Relaxed structures: Ti3SnO8

In Ti3SnO8, one O atom in 16 (site 2 of 4) was replaced by P, S or As. All runs used one cell of 24 atoms, in which the atoms and the lattice relaxed.

Ti3SnO8 (P2), relaxed in r2SCAN+rVV10:
{"group": "P2", "cell": {"a": 4.59, "b": 5.572, "c": 4.961, "beta": 90.51}, "sites": [["O", "2e", 0.2194, 0.9282, 0.6775], ["O", "2e", 0.2327, 0.7056, 0.1753], ["O", "2e", 0.2648, 0.2093, 0.155], ["O", "2e", 0.2688, 0.4438, 0.6741], ["Sn", "1d", 0.5, 0.1565, 0.5], ["Ti", "1a", 0, 0.999, 0], ["Ti", "1b", 0, 0.6567, 0.5], ["Ti", "1c", 0.5, 0.5122, 0]]}

P substituting for O (site 2 of 4) in Ti3SnO8 (P2), 1 in 16, relaxed in r2SCAN:
24
Lattice="-4.4483 0.1205 -5.0542 4.6797 -0.1798 -5.1894 4.7465 -5.963 -0.0997" pbc="T T T"
O 1.284 -1.78 -9.31
O 3.652 -3.334 -8.678
Sn 2.527 -4.853 -7.835
Ti 0.342 -2.068 -7.539
O 0.978 -0.388 -6.967
O 1.522 -3.283 -6.824
O 3.677 -4.77 -6.165
O 3.792 -1.927 -6.008
O -0.786 -1.782 -5.89
Ti 2.782 -3.366 -5.203
Ti 6.846 -3.045 -5.198
Ti -0.033 -0.131 -5.086
O 5.93 -4.676 -4.499
O 1.488 -4.719 -4.38
P 1.754 -1.483 -4.191
O 3.127 -0.665 -3.617
O 3.606 -3.421 -3.456
O -0.959 -0.363 -3.434
Sn 2.471 -4.948 -2.58
Ti 0.055 -1.956 -2.499
O 1.396 -3.226 -1.693
O 1.058 -0.332 -1.642
O 3.53 -4.863 -0.861
Ti 0.008 -0.086 -0.13

P substituting for O (site 2 of 4) in Ti3SnO8 (P2), 1 in 16, relaxed in PBEsol:
24
Lattice="-4.4372 0.1157 -5.0416 4.668 -0.1801 -5.1765 4.7319 -5.953 -0.1025" pbc="T T T"
O 1.277 -1.776 -9.277
O 3.642 -3.316 -8.668
Sn 2.518 -4.856 -7.832
Ti 0.334 -2.064 -7.519
O 0.97 -0.394 -6.935
O 1.513 -3.278 -6.803
O 3.677 -4.764 -6.155
O 3.773 -1.923 -5.988
O -0.784 -1.782 -5.873
Ti 2.765 -3.385 -5.195
Ti 6.825 -3.026 -5.187
Ti -0.033 -0.133 -5.072
O 5.911 -4.668 -4.516
O 1.486 -4.714 -4.38
P 1.751 -1.493 -4.188
O 3.134 -0.684 -3.613
O 3.596 -3.405 -3.457
O -0.948 -0.373 -3.424
Sn 2.464 -4.94 -2.566
Ti 0.043 -1.948 -2.484
O 1.388 -3.205 -1.691
O 1.059 -0.349 -1.637
O 3.528 -4.845 -0.843
Ti 0.006 -0.098 -0.128

P substituting for O (site 2 of 4) in Ti3SnO8 (P2), 1 in 16, relaxed in r2SCAN+rVV10:
24
Lattice="-4.4292 0.1075 -5.0459 4.656 -0.1744 -5.178 4.713 -5.9367 -0.1027" pbc="T T T"
O 1.272 -1.774 -9.296
O 3.631 -3.329 -8.668
Sn 2.504 -4.844 -7.825
Ti 0.328 -2.062 -7.537
O 0.974 -0.39 -6.948
O 1.502 -3.279 -6.813
O 3.658 -4.751 -6.162
O 3.76 -1.912 -5.997
O -0.791 -1.78 -5.885
Ti 2.752 -3.359 -5.199
Ti 6.815 -3.034 -5.196
Ti -0.03 -0.136 -5.079
O 5.886 -4.654 -4.491
O 1.467 -4.704 -4.372
P 1.746 -1.481 -4.179
O 3.126 -0.67 -3.604
O 3.586 -3.413 -3.454
O -0.96 -0.37 -3.423
Sn 2.451 -4.929 -2.573
Ti 0.042 -1.948 -2.497
O 1.38 -3.219 -1.696
O 1.056 -0.333 -1.633
O 3.497 -4.826 -0.848
Ti 0.009 -0.087 -0.121

P substituting for O (site 2 of 4) in Ti3SnO8 (P2), 1 in 16, relaxed in HSE06:
24
Lattice="-4.4425 0.1268 -5.0335 4.6821 -0.1852 -5.1755 4.7527 -5.9544 -0.1026" pbc="T T T"
O 1.287 -1.781 -9.284
O 3.652 -3.329 -8.655
Sn 2.541 -4.842 -7.808
Ti 0.356 -2.071 -7.491
O 0.972 -0.388 -6.952
O 1.535 -3.269 -6.8
O 3.674 -4.762 -6.137
O 3.797 -1.935 -5.995
O -0.765 -1.791 -5.864
Ti 2.826 -3.347 -5.189
Ti 6.829 -3.049 -5.181
Ti -0.022 -0.151 -5.074
O 5.941 -4.674 -4.484
O 1.505 -4.708 -4.374
P 1.754 -1.482 -4.175
O 3.117 -0.657 -3.606
O 3.608 -3.405 -3.443
O -0.953 -0.358 -3.417
Sn 2.472 -4.935 -2.575
Ti 0.049 -1.916 -2.521
O 1.408 -3.219 -1.672
O 1.052 -0.328 -1.637
O 3.549 -4.885 -0.871
Ti 0.016 -0.083 -0.127

S substituting for O (site 2 of 4) in Ti3SnO8 (P2), 1 in 16, relaxed in r2SCAN:
24
Lattice="-4.6092 0.1353 -4.9923 4.7892 -0.1059 -5.078 4.8464 -5.7769 -0.0255" pbc="T T T"
Ti 2.541 -2.72 -10.018
O 1.314 -1.658 -9.156
O 3.61 -3.192 -8.442
O -0.754 -0.266 -8.422
Sn 2.521 -4.935 -7.728
Ti 0.294 -1.905 -7.505
O 1.479 -3.17 -6.725
O 1.143 -0.371 -6.68
O 3.641 -4.576 -6.023
O 3.782 -1.762 -5.858
O -0.95 -1.616 -5.911
Ti 2.68 -3.127 -5.16
Ti 4.78 -5.753 -5.061
Ti 9.56 -5.842 -5.094
O 6.065 -4.499 -4.371
O 1.516 -4.519 -4.261
S 1.405 -1.55 -4.099
O 3.632 -3.251 -3.424
O -1.004 -0.311 -3.427
Sn 2.531 -4.792 -2.498
Ti 0.027 -2.038 -2.319
O 1.362 -3.174 -1.616
O 0.993 -0.391 -1.575
O 3.573 -4.566 -0.766

S substituting for O (site 2 of 4) in Ti3SnO8 (P2), 1 in 16, relaxed in PBEsol:
24
Lattice="-4.605 0.1354 -4.9761 4.7917 -0.107 -5.0679 4.8469 -5.7575 -0.0292" pbc="T T T"
O 1.324 -1.646 -9.125
O 3.614 -3.185 -8.43
O -0.731 -0.284 -8.395
Sn 2.522 -4.942 -7.725
Ti 0.286 -1.895 -7.498
O 1.48 -3.152 -6.698
O 1.146 -0.371 -6.645
O 3.648 -4.563 -6.016
O -0.934 -1.612 -5.896
O 3.786 -1.75 -5.838
Ti 2.669 -3.122 -5.167
Ti 9.565 -5.825 -5.093
Ti 4.787 -5.736 -5.061
Ti -2.248 -2.597 -4.933
O 6.061 -4.472 -4.377
O 1.519 -4.496 -4.256
S 1.421 -1.538 -4.072
O 3.638 -3.235 -3.42
O -0.99 -0.327 -3.411
Sn 2.538 -4.78 -2.491
Ti 0.011 -2.034 -2.313
O 1.362 -3.155 -1.61
O 0.99 -0.397 -1.561
O 3.573 -4.541 -0.751

S substituting for O (site 2 of 4) in Ti3SnO8 (P2), 1 in 16, relaxed in r2SCAN+rVV10:
24
Lattice="-4.5953 0.1218 -4.9834 4.7762 -0.099 -5.0703 4.8208 -5.7477 -0.03" pbc="T T T"
O 1.305 -1.65 -9.145
O 3.592 -3.184 -8.436
O -0.752 -0.276 -8.402
Sn 2.5 -4.916 -7.716
Ti 0.285 -1.901 -7.497
O 1.468 -3.167 -6.717
O 1.144 -0.375 -6.661
O 3.629 -4.556 -6.021
O 3.761 -1.743 -5.85
O -0.953 -1.614 -5.909
Ti 2.674 -3.116 -5.151
Ti 9.529 -5.806 -5.088
Ti 4.764 -5.728 -5.059
Ti -2.248 -2.616 -4.948
O 6.032 -4.471 -4.368
O 1.505 -4.504 -4.255
S 1.404 -1.547 -4.089
O 3.624 -3.243 -3.422
O -0.999 -0.327 -3.411
Sn 2.515 -4.776 -2.492
Ti 0.006 -2.025 -2.326
O 1.346 -3.163 -1.621
O 0.994 -0.388 -1.568
O 3.55 -4.532 -0.762

S substituting for O (site 2 of 4) in Ti3SnO8 (P2), 1 in 16, relaxed in HSE06:
24
Lattice="-4.6127 0.181 -4.9685 4.8027 -0.1368 -5.0627 4.9016 -5.8093 -0.0208" pbc="T T T"
Ti 2.566 -2.73 -9.922
O 1.361 -1.669 -9.108
O 3.659 -3.21 -8.387
O -0.706 -0.253 -8.404
Sn 2.602 -5.002 -7.725
Ti 0.309 -1.889 -7.467
O 1.494 -3.134 -6.669
O 1.152 -0.356 -6.663
O 3.674 -4.579 -6.004
O -0.929 -1.589 -5.872
O 3.819 -1.787 -5.839
Ti 2.672 -3.145 -5.171
Ti 9.611 -5.903 -5.105
Ti -0.096 0.021 -5.022
O 1.556 -4.503 -4.25
O 6.138 -4.533 -4.339
S 1.418 -1.528 -4.071
O -1.015 -0.253 -3.45
O 3.652 -3.242 -3.399
Sn 2.579 -4.795 -2.498
Ti 0.087 -2.078 -2.266
O 1.4 -3.181 -1.589
O 0.995 -0.398 -1.574
O 3.627 -4.606 -0.771

As substituting for O (site 2 of 4) in Ti3SnO8 (P2), 1 in 16, relaxed in r2SCAN:
24
Lattice="-4.4652 0.1393 -5.0724 4.7031 -0.1977 -5.2136 4.7883 -5.9941 -0.1021" pbc="T T T"
O 1.314 -1.793 -9.338
O 3.671 -3.336 -8.711
Sn 2.541 -4.896 -7.901
Ti 0.39 -2.069 -7.579
O 1.004 -0.395 -6.99
O 1.564 -3.303 -6.866
O 3.713 -4.806 -6.244
O 3.832 -1.955 -5.999
O -0.782 -1.771 -5.904
Ti 2.86 -3.44 -5.23
Ti 6.888 -3.063 -5.224
Ti -0.088 -0.106 -5.1
O 5.964 -4.707 -4.543
O 1.541 -4.743 -4.4
As 1.711 -1.552 -4.267
O 3.225 -0.635 -3.634
O 3.646 -3.447 -3.468
O -0.97 -0.35 -3.433
Sn 2.494 -4.947 -2.574
Ti 0.017 -1.955 -2.464
O 1.408 -3.227 -1.694
O 1.041 -0.337 -1.641
O 3.569 -4.873 -0.862
Ti -0.011 -0.063 -0.104

As substituting for O (site 2 of 4) in Ti3SnO8 (P2), 1 in 16, relaxed in PBEsol:
24
Lattice="-4.4513 0.1321 -5.0575 4.6926 -0.1995 -5.2021 4.7723 -5.9844 -0.109" pbc="T T T"
O 1.311 -1.79 -9.304
O 3.66 -3.322 -8.704
Sn 2.53 -4.906 -7.903
Ti 0.384 -2.067 -7.557
O 1.003 -0.405 -6.953
O 1.56 -3.3 -6.845
O 3.712 -4.808 -6.241
O 3.815 -1.956 -5.978
O -0.775 -1.775 -5.887
Ti 2.852 -3.459 -5.229
Ti 6.865 -3.045 -5.217
Ti -0.086 -0.11 -5.088
O 5.943 -4.699 -4.568
O 1.541 -4.741 -4.402
As 1.708 -1.57 -4.264
O 3.237 -0.658 -3.629
O 3.639 -3.431 -3.472
O -0.958 -0.36 -3.423
Sn 2.485 -4.935 -2.561
Ti 0 -1.944 -2.455
O 1.398 -3.204 -1.695
O 1.039 -0.355 -1.634
O 3.566 -4.856 -0.846
Ti -0.011 -0.073 -0.098

As substituting for O (site 2 of 4) in Ti3SnO8 (P2), 1 in 16, relaxed in r2SCAN+rVV10:
24
Lattice="-4.4468 0.1295 -5.0633 4.681 -0.1926 -5.202 4.7582 -5.9698 -0.1037" pbc="T T T"
O 1.306 -1.785 -9.322
O 3.652 -3.331 -8.699
Sn 2.518 -4.887 -7.889
Ti 0.377 -2.059 -7.572
O 1 -0.394 -6.971
O 1.546 -3.297 -6.854
O 3.696 -4.786 -6.245
O 3.803 -1.943 -5.986
O -0.787 -1.767 -5.9
Ti 2.835 -3.433 -5.224
Ti 6.865 -3.049 -5.215
Ti -0.088 -0.102 -5.09
O 5.923 -4.685 -4.535
O 1.523 -4.728 -4.391
As 1.699 -1.551 -4.258
O 3.221 -0.639 -3.623
O 3.627 -3.435 -3.465
O -0.973 -0.35 -3.425
Sn 2.478 -4.929 -2.566
Ti 0.015 -1.959 -2.455
O 1.395 -3.222 -1.697
O 1.039 -0.34 -1.635
O 3.54 -4.838 -0.849
Ti -0.012 -0.065 -0.097

As substituting for O (site 2 of 4) in Ti3SnO8 (P2), 1 in 16, relaxed in HSE06:
24
Lattice="-4.4544 0.1561 -5.057 4.7018 -0.2049 -5.2061 4.7977 -5.9944 -0.1004" pbc="T T T"
O 1.322 -1.793 -9.31
O 3.68 -3.32 -8.687
Sn 2.56 -4.887 -7.882
Ti 0.41 -2.073 -7.541
O 1.001 -0.394 -6.989
O 1.58 -3.293 -6.849
O 3.719 -4.795 -6.223
O 3.836 -1.958 -5.99
O -0.768 -1.763 -5.88
Ti 2.878 -3.428 -5.213
Ti 6.878 -3.065 -5.201
Ti -0.091 -0.101 -5.09
O 5.982 -4.706 -4.537
O 1.564 -4.734 -4.394
As 1.708 -1.546 -4.266
O 3.211 -0.624 -3.645
O 3.646 -3.432 -3.449
O -0.954 -0.337 -3.434
Sn 2.507 -4.947 -2.571
Ti 0.04 -1.951 -2.449
O 1.42 -3.215 -1.677
O 1.036 -0.341 -1.642
O 3.592 -4.897 -0.874
Ti -0.014 -0.064 -0.108
